Crystal record: TiV3N2 (Imma)

This crystal was built from Ti2N (P42/mnm) by replacing 75% of the Ti by V in an ordered pattern.

We optimised the atoms and lattice with plane-wave r2SCAN in VASP, keeping the symmetry. For comparison we relaxed it with the machine-learned potential PET-OMAD-S.

Computing times, on virtual CPUs of a shared AMD EPYC server
Method | k-points | One run
r2SCAN (VASP) | 7×7×7 | not given
r2SCAN (GPAW) | 7×7×7 | 19 min on 8 CPUs
mBEEF (VASP) | 7×7×7 | not given
PET-OMAD-S | n/a | under 1 s on 1 CPU
PBEsol+DMFT (w2dynamics) | 8×8×8 | not given
One run is the wall time to compute the 12-atom cell from scratch, at fixed geometry with those k-points, plus any analysis of its bands, orbitals and charges, which differs between methods. DMFT's k-points and times are for primitive cells, which can have fewer atoms, and one run covers its bands and all the iterations of its loop.

A machine-learned potential finds that this structure, once disturbed, distorts and gains at least 44 meV per atom. The density of states is a broadened average over interpolated bands, and can be 20% or more from the value at the Fermi level itself.

The crystal is orthorhombic (Imma). Its primitive cell in fractional coordinates:
a, b, c = 5.582, 5.582, 5.582 Å; α, β, γ = 116.93°, 75.43°, 72.81°
N 0.0097 0 0.9903
N 0.9903 0.5 0.5097
N 0.5 0.25 0.75
N 0.5 0.75 0.25
V 0.2961 0 0.7039
V 0.7039 0.5 0.7961
V 0.2052 0.5448 0.75
V 0.2052 0.0448 0.25
V 0.7948 0.9552 0.75
V 0.7948 0.4552 0.25
Ti 0.2901 0.5 0.2099
Ti 0.7099 0 0.2901

At 0 K, PET-OMAD-S finds it unstable, with imaginary vibration at the zone centre (down to 139i cm⁻¹).

Property | Method and value
Formation energy (eV/atom) | r2SCAN gives −1.124, PET-OMAD-S gives −1.176
Volume per atom (Å³) | r2SCAN gives 11.01, PET-OMAD-S gives 10.75
Density of states within 0.4 eV of E_F (states/eV per atom) | r2SCAN gives 0.80

It has no band gap in r2SCAN, and the states at the Fermi level are mainly V d. Dynamical mean-field theory (PBEsol+DMFT in w2dynamics; U = 4.6 eV and J = 0.57 eV on Ti d; U = 5.8 eV and J = 0.64 eV on V d; a static U of 6 eV on N p) describes the paramagnet at 600 K. Such results depend on U and J, and some true Mott insulators stay metals. The paramagnet is a Fermi liquid. It has a mass enhancement of 1.4 and no large unscreened d moment.